Relaxed structures: In2Al3NP4

Biaxial strain was applied to In2Al3NP4 in the (010) plane. Positive strain is tensile. Indices refer to the conventional cell of the ordered crystal (Cm). The atoms and the rest of the lattice relaxed, so that the only stress is the imposed one.

In2Al3NP4 (Cm), relaxed in PBEsol (VASP):
{"group": "Cm", "cell": {"a": 12.901, "b": 3.788, "c": 9.455, "beta": 120.86}, "sites": [["Al", "2a", 0.1812, 0, 0.7699], ["Al", "2a", 0.289, 0.5, 0.1801], ["Al", "2a", 0.4927, 0.5, 0.003], ["In", "2a", 0.1107, 0.5, 0.4368], ["In", "2a", 0.4323, 0, 0.6169], ["N", "2a", 0.122, 0.5, 0.678], ["P", "2a", 0.1835, 0, 0.0243], ["P", "2a", 0.3079, 0.5, 0.44], ["P", "2a", 0.3886, 0, 0.8495], ["P", "2a", 0.4921, 0.5, 0.2516]]}

In2Al3NP4 (Cm), -2% biaxial strain in the (010) plane, relaxed in PBEsol (VASP):
{"group": "Cm", "cell": {"a": 12.643, "b": 3.844, "c": 9.266, "beta": 120.86}, "sites": [["Al", "2a", 0.1794, 0, 0.7671], ["Al", "2a", 0.2873, 0.5, 0.1767], ["Al", "2a", 0.4911, 0.5, 0.0017], ["In", "2a", 0.1107, 0.5, 0.4362], ["In", "2a", 0.4318, 0, 0.6162], ["N", "2a", 0.1238, 0.5, 0.6806], ["P", "2a", 0.1838, 0, 0.0244], ["P", "2a", 0.3098, 0.5, 0.4412], ["P", "2a", 0.3889, 0, 0.8516], ["P", "2a", 0.4935, 0.5, 0.2543]]}

In2Al3NP4 (Cm), -1% biaxial strain in the (010) plane, relaxed in PBEsol (VASP):
{"group": "Cm", "cell": {"a": 12.772, "b": 3.815, "c": 9.361, "beta": 120.86}, "sites": [["Al", "2a", 0.0081, 0, 0.9976], ["Al", "2a", 0.2118, 0, 0.8215], ["Al", "2a", 0.3196, 0.5, 0.2314], ["In", "2a", 0.0679, 0.5, 0.3835], ["In", "2a", 0.3893, 0, 0.5635], ["N", "2a", 0.3771, 0, 0.3208], ["P", "2a", 0.0072, 0, 0.7471], ["P", "2a", 0.1113, 0.5, 0.1495], ["P", "2a", 0.1912, 0, 0.5594], ["P", "2a", 0.3164, 0.5, 0.9757]]}

In2Al3NP4 (Cm), +1% biaxial strain in the (010) plane, relaxed in PBEsol (VASP):
{"group": "Cm", "cell": {"a": 13.03, "b": 3.764, "c": 9.55, "beta": 120.86}, "sites": [["Al", "2a", 0.1819, 0, 0.771], ["Al", "2a", 0.2898, 0.5, 0.1815], ["Al", "2a", 0.4933, 0.5, 0.0035], ["In", "2a", 0.1107, 0.5, 0.437], ["In", "2a", 0.4325, 0, 0.6171], ["N", "2a", 0.1213, 0.5, 0.6769], ["P", "2a", 0.1834, 0, 0.0243], ["P", "2a", 0.3071, 0.5, 0.4395], ["P", "2a", 0.3886, 0, 0.8487], ["P", "2a", 0.4915, 0.5, 0.2505]]}

In2Al3NP4 (Cm), +2% biaxial strain in the (010) plane, relaxed in PBEsol (VASP):
{"group": "Cm", "cell": {"a": 13.159, "b": 3.742, "c": 9.644, "beta": 120.86}, "sites": [["Al", "2a", 0.1824, 0, 0.7719], ["Al", "2a", 0.2904, 0.5, 0.1828], ["Al", "2a", 0.4939, 0.5, 0.0039], ["In", "2a", 0.1107, 0.5, 0.4371], ["In", "2a", 0.4326, 0, 0.6173], ["N", "2a", 0.1206, 0.5, 0.6759], ["P", "2a", 0.1834, 0, 0.0244], ["P", "2a", 0.3065, 0.5, 0.4391], ["P", "2a", 0.3885, 0, 0.8481], ["P", "2a", 0.4909, 0.5, 0.2494]]}

In2Al3NP4 (Cm), +2% biaxial strain in the (010) plane, other dimensions held, relaxed in PBEsol (VASP):
{"group": "Cm", "cell": {"a": 13.159, "b": 3.788, "c": 9.644, "beta": 120.86}, "sites": [["Al", "2a", 0.0065, 0, 0.9968], ["Al", "2a", 0.2098, 0, 0.8175], ["Al", "2a", 0.3176, 0.5, 0.2281], ["In", "2a", 0.0679, 0.5, 0.3836], ["In", "2a", 0.39, 0, 0.5637], ["N", "2a", 0.3794, 0, 0.3241], ["P", "2a", 0.0087, 0, 0.7501], ["P", "2a", 0.111, 0.5, 0.1512], ["P", "2a", 0.1931, 0, 0.5602], ["P", "2a", 0.3161, 0.5, 0.9748]]}
